Relaxed structures: BN

Hydrostatic pressure was applied to BN. The atoms and the lattice relaxed at each pressure.

BN (P-6m2), relaxed in optB86b-vdW (VASP):
{"group": "P-6m2", "cell": {"a": 2.512, "c": 6.456}, "sites": [["B", "1a", 0, 0, 0], ["B", "1d", "1/3", "2/3", 0.5], ["N", "1b", 0, 0, 0.5], ["N", "1e", "2/3", "1/3", 0]]}

BN (P-6m2), at 1.5 GPa, relaxed in r2SCAN+rVV10 (VASP):
{"group": "P-6m2", "cell": {"a": 2.499, "c": 6.258}, "sites": [["B", "1a", 0, 0, 0], ["B", "1d", "1/3", "2/3", 0.5], ["N", "1b", 0, 0, 0.5], ["N", "1e", "2/3", "1/3", 0]]}

BN (P-6m2), at 1.5 GPa, relaxed in optB86b-vdW (VASP):
{"group": "P-6m2", "cell": {"a": 2.509, "c": 6.247}, "sites": [["B", "1a", 0, 0, 0], ["B", "1d", "1/3", "2/3", 0.5], ["N", "1b", 0, 0, 0.5], ["N", "1e", "2/3", "1/3", 0]]}

BN (P-6m2), at 3 GPa, relaxed in r2SCAN+rVV10 (VASP):
{"group": "P-6m2", "cell": {"a": 2.496, "c": 6.116}, "sites": [["B", "1a", 0, 0, 0], ["B", "1d", "1/3", "2/3", 0.5], ["N", "1b", 0, 0, 0.5], ["N", "1e", "2/3", "1/3", 0]]}

BN (P-6m2), at 3 GPa, relaxed in optB86b-vdW (VASP):
{"group": "P-6m2", "cell": {"a": 2.506, "c": 6.096}, "sites": [["B", "1a", 0, 0, 0], ["B", "1d", "1/3", "2/3", 0.5], ["N", "1b", 0, 0, 0.5], ["N", "1e", "2/3", "1/3", 0]]}

BN (P-6m2), at 3 GPa, relaxed in LDA (SIESTA):
{"group": "P-6m2", "cell": {"a": 2.494, "c": 5.99}, "sites": [["B", "1a", 0, 0, 0], ["B", "1d", "1/3", "2/3", 0.5], ["N", "1b", 0, 0, 0.5], ["N", "1e", "2/3", "1/3", 0]]}

BN (P-6m2), at 4.5 GPa, relaxed in r2SCAN+rVV10 (VASP):
{"group": "P-6m2", "cell": {"a": 2.493, "c": 6.002}, "sites": [["B", "1a", 0, 0, 0], ["B", "1d", "1/3", "2/3", 0.5], ["N", "1b", 0, 0, 0.5], ["N", "1e", "2/3", "1/3", 0]]}

BN (P-6m2), at 4.5 GPa, relaxed in rev-vdW-DF2 (Quantum ESPRESSO):
{"group": "P-6m2", "cell": {"a": 2.503, "c": 6.006}, "sites": [["B", "1a", 0, 0, 0], ["B", "1d", "1/3", "2/3", 0.5], ["N", "1b", 0, 0, 0.5], ["N", "1e", "2/3", "1/3", 0]]}

BN (P-6m2), at 4.5 GPa, relaxed in optB86b-vdW (VASP):
{"group": "P-6m2", "cell": {"a": 2.503, "c": 5.976}, "sites": [["B", "1a", 0, 0, 0], ["B", "1d", "1/3", "2/3", 0.5], ["N", "1b", 0, 0, 0.5], ["N", "1e", "2/3", "1/3", 0]]}

BN (P-6m2), at 4.5 GPa, relaxed in LDA (SIESTA):
{"group": "P-6m2", "cell": {"a": 2.492, "c": 5.864}, "sites": [["B", "1a", 0, 0, 0], ["B", "1d", "1/3", "2/3", 0.5], ["N", "1b", 0, 0, 0.5], ["N", "1e", "2/3", "1/3", 0]]}
